Relaxed structures: ScCu

Films of ScCu with (110) faces were cut to different thicknesses. Each has the bulk's composition, and bare surfaces. The in-plane lattice was held at the bulk's, and all atoms relaxed.

The (110) surface of ScCu (Pm-3m), 4.6 Å film, relaxed in PBE (Quantum ESPRESSO):
4
Lattice="3.2546 0 0 0 4.6027 0 0 0 15.3066" pbc="T T F"
Sc 1.627 0 6.474
Cu 0 2.301 6.791
Cu 0 0 8.516
Sc 1.627 2.301 8.832

The (110) surface of ScCu (Pm-3m), 9.2 Å film, relaxed in PBE (Quantum ESPRESSO):
8
Lattice="3.2546 0 0 0 4.6027 0 0 0 19.9198" pbc="T T F"
Sc 1.627 0 6.456
Cu 0 2.301 6.746
Cu 0 0 8.601
Sc 1.627 2.301 8.862
Sc 1.627 0 11.058
Cu 0 2.301 11.318
Cu 0 0 13.174
Sc 1.627 2.301 13.463

The (110) surface of ScCu (Pm-3m), 13.8 Å film, relaxed in PBE (Quantum ESPRESSO):
12
Lattice="3.2546 0 0 0 4.6027 0 0 0 24.533" pbc="T T F"
Sc 1.627 0 6.454
Cu 0 2.301 6.735
Cu 0 0 8.622
Sc 1.627 2.301 8.855
Sc 1.627 0 11.072
Cu 0 2.301 11.242
Cu 0 0 13.291
Sc 1.627 2.301 13.461
Sc 1.627 0 15.678
Cu 0 2.301 15.911
Cu 0 0 17.798
Sc 1.627 2.301 18.079

The (110) surface of ScCu (Pm-3m), 18.5 Å film, relaxed in PBE (Quantum ESPRESSO):
16
Lattice="3.2546 0 0 0 4.6027 0 0 0 29.1462" pbc="T T F"
Sc 1.627 0 6.475
Cu 0 2.301 6.746
Cu 0 0 8.658
Sc 1.627 2.301 8.866
Sc 1.627 0 11.09
Cu 0 2.301 11.223
Cu 0 0 13.343
Sc 1.627 2.301 13.451
Sc 1.627 0 15.695
Cu 0 2.301 15.804
Cu 0 0 17.923
Sc 1.627 2.301 18.056
Sc 1.627 0 20.281
Cu 0 2.301 20.488
Cu 0 0 22.4
Sc 1.627 2.301 22.671
